Relaxed structures: LiAlO2

A uniaxial stress strained LiAlO2 along [0001]. Positive strain is tensile. Indices refer to the conventional cell of the ordered crystal (R-3m). On the cubic axes of the simpler crystal in which Li and Al aren't told apart, [0001] is of the type <111>. The atoms and the rest of the lattice relaxed, so that the only stress is the imposed one.

LiAlO2 (R-3m), -0.5% uniaxial strain along [0001], relaxed in PBEsol (VASP):
{"group": "R-3m", "cell": {"a": 2.804, "c": 14.117}, "sites": [["Al", "3b", 0, 0, 0.5], ["Li", "3a", 0, 0, 0], ["O", "6c", 0, 0, 0.239]]}

LiAlO2 (R-3m), +0.5% uniaxial strain along [0001], relaxed in PBEsol (VASP):
{"group": "R-3m", "cell": {"a": 2.802, "c": 14.259}, "sites": [["Al", "3b", 0, 0, 0.5], ["Li", "3a", 0, 0, 0], ["O", "6c", 0, 0, 0.2386]]}

LiAlO2 (R-3m), +1% uniaxial strain along [0001], relaxed in PBEsol (VASP):
{"group": "R-3m", "cell": {"a": 2.802, "c": 14.33}, "sites": [["Al", "3b", 0, 0, 0.5], ["Li", "3a", 0, 0, 0], ["O", "6c", 0, 0, 0.2383]]}

LiAlO2 (R-3m), +1% uniaxial strain along [0001], other dimensions held, relaxed in PBEsol (VASP):
{"group": "R-3m", "cell": {"a": 2.803, "c": 14.33}, "sites": [["Al", "3b", 0, 0, 0.5], ["Li", "3a", 0, 0, 0], ["O", "6c", 0, 0, 0.2383]]}
